Relaxed structures: InAsS4

In InAsS4, every In atom was replaced by Al or Ga. Each began in the structure of InAsS4, and the atoms and the lattice relaxed within its symmetry.

InAsS4 (I-4), relaxed in r2SCAN+D4 (our DFT code):
{"group": "I-4", "cell": {"a": 5.733, "c": 9.326}, "sites": [["As", "2d", 0, 0.5, 0.75], ["In", "2a", 0, 0, 0], ["S", "8g", 0.207, 0.2545, 0.6259]]}

InAsS4 (I-4), relaxed in TM (VASP):
{"group": "I-4", "cell": {"a": 5.732, "c": 9.101}, "sites": [["As", "2d", 0, 0.5, 0.75], ["In", "2a", 0, 0, 0], ["S", "8g", 0.2054, 0.2489, 0.6248]]}

InAsS4 (I-4), relaxed in LDA (CP2K):
{"group": "I-4", "cell": {"a": 5.518, "c": 9.294}, "sites": [["As", "2d", 0, 0.5, 0.75], ["In", "2a", 0, 0, 0], ["S", "8g", 0.2012, 0.2367, 0.6216]]}

AlAsS4 (I-4), relaxed in r2SCAN+D4 (our DFT code):
{"group": "I-4", "cell": {"a": 5.601, "c": 8.981}, "sites": [["Al", "2a", 0, 0, 0], ["As", "2d", 0, 0.5, 0.75], ["S", "8g", 0.2329, 0.734, 0.8784]]}

AlAsS4 (I-4), relaxed in TM (VASP):
{"group": "I-4", "cell": {"a": 5.591, "c": 8.82}, "sites": [["Al", "2a", 0, 0, 0], ["As", "2d", 0, 0.5, 0.75], ["S", "8g", 0.2342, 0.2621, 0.6209]]}

GaAsS4 (I-4), relaxed in r2SCAN+D4 (our DFT code):
{"group": "I-4", "cell": {"a": 5.55, "c": 9.118}, "sites": [["As", "2d", 0, 0.5, 0.75], ["Ga", "2a", 0, 0, 0], ["S", "8g", 0.2329, 0.2617, 0.6236]]}

GaAsS4 (I-4), relaxed in TM (VASP):
{"group": "I-4", "cell": {"a": 5.513, "c": 9.031}, "sites": [["As", "2d", 0, 0.5, 0.75], ["Ga", "2a", 0, 0, 0], ["S", "8g", 0.2322, 0.255, 0.6231]]}

GaAsS4 (I-4), held on the lattice of InAsS4, relaxed in r2SCAN (our DFT code):
{"group": "I-4", "cell": {"a": 5.839, "c": 9.299}, "sites": [["As", "2d", 0, 0.5, 0.75], ["Ga", "2a", 0, 0, 0], ["S", "8g", 0.2151, 0.7346, 0.8755]]}

GaAsS4 (I-4), held on the lattice of InAsS4, relaxed in r2SCAN+D4 (our DFT code):
{"group": "I-4", "cell": {"a": 5.733, "c": 9.327}, "sites": [["As", "2d", 0, 0.5, 0.75], ["Ga", "2a", 0, 0, 0], ["S", "8g", 0.2225, 0.7342, 0.8755]]}

GaAsS4 (I-4), held on the lattice of InAsS4, relaxed in TM (VASP):
{"group": "I-4", "cell": {"a": 5.74, "c": 9.077}, "sites": [["As", "2d", 0, 0.5, 0.75], ["Ga", "2a", 0, 0, 0], ["S", "8g", 0.2275, 0.7333, 0.8764]]}

GaAsS4 (I-4), held on the lattice of InAsS4, relaxed in LDA (CP2K):
{"group": "I-4", "cell": {"a": 5.518, "c": 9.293}, "sites": [["As", "2d", 0, 0.5, 0.75], ["Ga", "2a", 0, 0, 0], ["S", "8g", 0.2324, 0.2597, 0.6221]]}
